Relaxed structures: GaBAs2

A uniaxial stress strained GaBAs2 along [0001]. Positive strain is tensile. Indices refer to the conventional cell of the ordered crystal (R3m). On the cubic axes of the simpler crystal in which B and Ga aren't told apart, [0001] is of the type <111>. The atoms and the rest of the lattice relaxed, so that the only stress is the imposed one.

GaBAs2 (R3m), relaxed in PBEsol (GPAW):
{"group": "R3m", "cell": {"a": 3.69, "c": 18.478}, "sites": [["As", "3a", 0, 0, 0.3662], ["As", "3a", 0, 0, 0.8867], ["B", "3a", 0, 0, 0.9984], ["Ga", "3a", 0, 0, 0.4987]]}

GaBAs2 (R3m), relaxed in AM05 (VASP):
{"group": "R3m", "cell": {"a": 3.682, "c": 18.396}, "sites": [["As", "3a", 0, 0, 0.1139], ["As", "3a", 0, 0, 0.6335], ["B", "3a", 0, 0, 0.0016], ["Ga", "3a", 0, 0, 0.5011]]}

GaBAs2 (R3m), -1.5% uniaxial strain along [0001], relaxed in PBEsol (GPAW):
{"group": "R3m", "cell": {"a": 3.702, "c": 18.201}, "sites": [["As", "3a", 0, 0, 0.1138], ["As", "3a", 0, 0, 0.634], ["B", "3a", 0, 0, 0.0012], ["Ga", "3a", 0, 0, 0.501]]}

GaBAs2 (R3m), -1.5% uniaxial strain along [0001], relaxed in AM05 (VASP):
{"group": "R3m", "cell": {"a": 3.693, "c": 18.12}, "sites": [["As", "3a", 0, 0, 0.1144], ["As", "3a", 0, 0, 0.6337], ["B", "3a", 0, 0, 0.0012], ["Ga", "3a", 0, 0, 0.5007]]}

GaBAs2 (R3m), -1.5% uniaxial strain along [0001], relaxed in r2SCAN (VASP):
{"group": "R3m", "cell": {"a": 3.707, "c": 18.122}, "sites": [["As", "3a", 0, 0, 0.1148], ["As", "3a", 0, 0, 0.6333], ["B", "3a", 0, 0, 0.0015], ["Ga", "3a", 0, 0, 0.5004]]}

GaBAs2 (R3m), +1.5% uniaxial strain along [0001], relaxed in PBEsol (GPAW):
{"group": "R3m", "cell": {"a": 3.68, "c": 18.756}, "sites": [["As", "3a", 0, 0, 0.1128], ["As", "3a", 0, 0, 0.6337], ["B", "3a", 0, 0, 0.0019], ["Ga", "3a", 0, 0, 0.5016]]}

GaBAs2 (R3m), +1.5% uniaxial strain along [0001], relaxed in r2SCAN (VASP):
{"group": "R3m", "cell": {"a": 3.687, "c": 18.674}, "sites": [["As", "3a", 0, 0, 0.1139], ["As", "3a", 0, 0, 0.633], ["B", "3a", 0, 0, 0.0021], ["Ga", "3a", 0, 0, 0.5009]]}

GaBAs2 (R3m), +3% uniaxial strain along [0001], relaxed in PBEsol (GPAW):
{"group": "R3m", "cell": {"a": 3.669, "c": 19.033}, "sites": [["As", "3a", 0, 0, 0.1123], ["As", "3a", 0, 0, 0.6337], ["B", "3a", 0, 0, 0.0022], ["Ga", "3a", 0, 0, 0.5018]]}

GaBAs2 (R3m), +3% uniaxial strain along [0001], relaxed in r2SCAN (VASP):
{"group": "R3m", "cell": {"a": 3.679, "c": 18.95}, "sites": [["As", "3a", 0, 0, 0.1135], ["As", "3a", 0, 0, 0.633], ["B", "3a", 0, 0, 0.0024], ["Ga", "3a", 0, 0, 0.5011]]}

GaBAs2 (R3m), +3% uniaxial strain along [0001], other dimensions held, relaxed in PBEsol (GPAW):
{"group": "R3m", "cell": {"a": 3.69, "c": 19.033}, "sites": [["As", "3a", 0, 0, 0.3663], ["As", "3a", 0, 0, 0.8874], ["B", "3a", 0, 0, 0.9978], ["Ga", "3a", 0, 0, 0.4985]]}

GaBAs2 (R3m), +3% uniaxial strain along [0001], other dimensions held, relaxed in r2SCAN (VASP):
{"group": "R3m", "cell": {"a": 3.696, "c": 18.95}, "sites": [["As", "3a", 0, 0, 0.1136], ["As", "3a", 0, 0, 0.633], ["B", "3a", 0, 0, 0.0024], ["Ga", "3a", 0, 0, 0.5009]]}
